Crystal record: TaTiMn4B2 (C2/m)

TaTiMn4B2 was modelled from TaCo2B (P21/c) by replacing Co by Mn, then making a 2 + 2 superlattice of Ta and Ti (001) planes.

How was it computed?
Structure relaxed by PBEsol in our DFT code. Relaxed separately: the machine-learned potential MACE-MPA-0.

Computing times, on virtual CPUs of a shared AMD EPYC server
Method | k-points | One run
PBEsol (our DFT code) | 10×10×2 | 96 s on 2 CPUs
r2SCAN (VASP) | 10×10×2 | not given
MACE-MPA-0 | n/a | under 1 s on 1 CPU
One run is the wall time to compute the 16-atom cell from scratch, at fixed geometry with those k-points, plus any analysis of its bands, orbitals and charges, which differs between methods.

The formation energy's elemental references include antiferromagnetic fcc Mn. The spins were started parallel, and another order may lie lower.

Where are the atoms?
The crystal is monoclinic (C2/m). Its primitive cell in POSCAR format:
TaTiMn4B2
1.0
0.9304 -2.773 0
-4.5998 -0.0008 0.0013
0.0036 0.0012 -13.2002
B Mn Ti Ta
4 8 2 2
Direct
0.7705 0.5409 0.8737
0.7632 0.5263 0.3761
0.2368 0.4737 0.6239
0.2295 0.4591 0.1263
0.3505 0.701 0.974
0.3475 0.6951 0.4735
0.6525 0.3049 0.5265
0.6495 0.299 0.026
0.6512 0.3025 0.721
0.6507 0.3013 0.2265
0.3493 0.6987 0.7735
0.3488 0.6975 0.279
0.9496 0.8992 0.6239
0.0504 0.1008 0.3761
0.9453 0.8906 0.1263
0.0547 0.1094 0.8737

What is known of its stability?
At 0 K, MACE-MPA-0 finds no imaginary vibration in a supercell of 64 atoms.

What does the calculation predict?
Formation energy (eV/atom): PBEsol gives −0.536, MACE-MPA-0 gives −0.504
Spin moment per atom (μB): PBEsol gives 0.12
Volume per atom (Å³): PBEsol gives 10.52, MACE-MPA-0 gives 10.96
Bulk modulus (GPa): MACE-MPA-0 gives 220

It has no band gap in PBEsol, and the states at the Fermi level are mainly Mn d. r2SCAN in the program VASP disagrees on the spin moment per atom, giving 0.49 μB. The hybrid HSE06 in our DFT code has no result, as its electronic state failed the program's own checks. The hybrid HISS in our DFT code has no result, as its electronic state failed the program's own checks.